Crystal record: LiZrNbAg (Pmm2)

LiZrNbAg was built from LiZrNbCu (Pm; itself made from CuZr by substitution) by replacing Cu by Ag.

How was it computed?
Structure relaxed by PBE in a DFT program. Relaxed separately: the machine-learned potential SevenNet-l3i5 and r2SCAN.

Computing times, on virtual CPUs of a shared Intel Xeon (Granite Rapids) server
Method | k-points | One run
PBE | 14×9×4 | 2.3 min on 2 CPUs
r2SCAN | 14×9×4 | 2.6 min on 2 CPUs
SevenNet-l3i5 | n/a | under 1 s on 1 CPU
One run is the wall time to compute the 8-atom cell from scratch, at fixed geometry with those k-points, plus any analysis of its bands, orbitals and charges, which differs between methods.

The density of states is a broadened average over interpolated bands, and can be 20% or more from the value at the Fermi level itself.

Where are the atoms?
The crystal is orthorhombic (Pmm2). Its primitive cell in POSCAR format:
LiZrNbAg
1.0
2.7723 0 0.0257
0 4.4581 0
-0.1097 0 11.8446
Li Ag Zr Nb
2 2 2 2
Direct
0.25 0.5 0.1885
0.75 0 0.8139
0.25 0 0.302
0.75 0.5 0.6968
0.25 0 0.5671
0.25 0.5 0.9362
0.75 0 0.0715
0.75 0.5 0.4239

What is known of its stability?
At 0 K, PBE finds no imaginary vibration at the zone centre, though SevenNet-l3i5 finds it unstable, with imaginary vibration at the zone centre (down to 69i cm⁻¹). In PBE it is unstable against its elements.

What does the calculation predict?
Property | PBE | SevenNet-l3i5 | r2SCAN
Formation energy (eV/atom) | 0.188 | 0.227 | 0.230
Volume per atom (Å³) | 18.30 | 18.44 | 18.10
Bulk modulus (GPa) | 87 | n/a | n/a
Density of states at E_F (states/eV per atom) | 0.95 | n/a | 0.86
Shear modulus (GPa) | 20 | n/a | n/a
Highest phonon at Γ (cm⁻¹) | 432 | 390 | n/a

It has no band gap in PBE, and the states at the Fermi level are mainly Nb d and Zr d.